Computed properties of SrMg4Ag5 (P4/mmm)

This crystal was derived from SrCa4Ag5 (P4/mmm) by replacing Ca by Mg.

Method
The geometry is from PBEsol (420 eV cutoff) under symmetry constraints. Values from the hybrid HSE06, the machine-learned potential PET-OMat-S and r2SCAN follow a separate relaxation.

Computing times, on virtual CPUs of a shared AMD EPYC server
Method | k-points | One run
PBEsol | 9×9×2 | 32 s on 1 CPU
r2SCAN | 9×9×2 | 38 s on 1 CPU
HSE06 | 9×9×2 | 45 s on 6 CPUs
PET-OMat-S | n/a | under 1 s on 1 CPU
One run is the wall time to compute the 10-atom cell from scratch, at fixed geometry with those k-points, plus any analysis of its bands, orbitals and charges, which differs between methods.

HSE06 tends to make a metal's bands too wide and its moments too large, so a GGA is often nearer to measurement. The density of states is a broadened average over interpolated bands, and can be 20% or more from the value at the Fermi level itself.

Properties
Property | PBEsol | HSE06 | PET-OMat-S | r2SCAN
Formation energy (eV/atom) | −0.205 | −0.180 | −0.218 | −0.168
Volume per atom (Å³) | 19.63 | 20.72 | 20.62 | 20.15
Bulk modulus (GPa) | 59 | n/a | 51 | 57
Density of states at E_F (states/eV per atom) | 0.42 | 0.37 | n/a | 0.40
Shear modulus (GPa) | 23 | n/a | 22 | 22
Debye temperature from elasticity (K) | 242 | n/a | 235 | 236
Highest phonon at Γ (cm⁻¹) | 265 | n/a | 240 | 261

It has no band gap in PBEsol. It has none in HSE06 either. With 12×12×3 k-points in place of 9×9×2, PBEsol gives a density of states at E_F of 0.38 states/eV per atom.

Stability
At 0 K, PBEsol finds no imaginary vibration at the zone centre.

Structure
{"space_group": "P4/mmm (No. 123)", "abc_angstrom": [3.417, 3.417, 16.81], "angles": [90, 90, 90], "sites": [["Mg", "2g", 0, 0, 0.2217], ["Mg", "2g", 0, 0, 0.4076], ["Sr", "1a", 0, 0, 0], ["Ag", "1d", 0.5, 0.5, 0.5], ["Ag", "2h", 0.5, 0.5, 0.1355], ["Ag", "2h", 0.5, 0.5, 0.3162]]}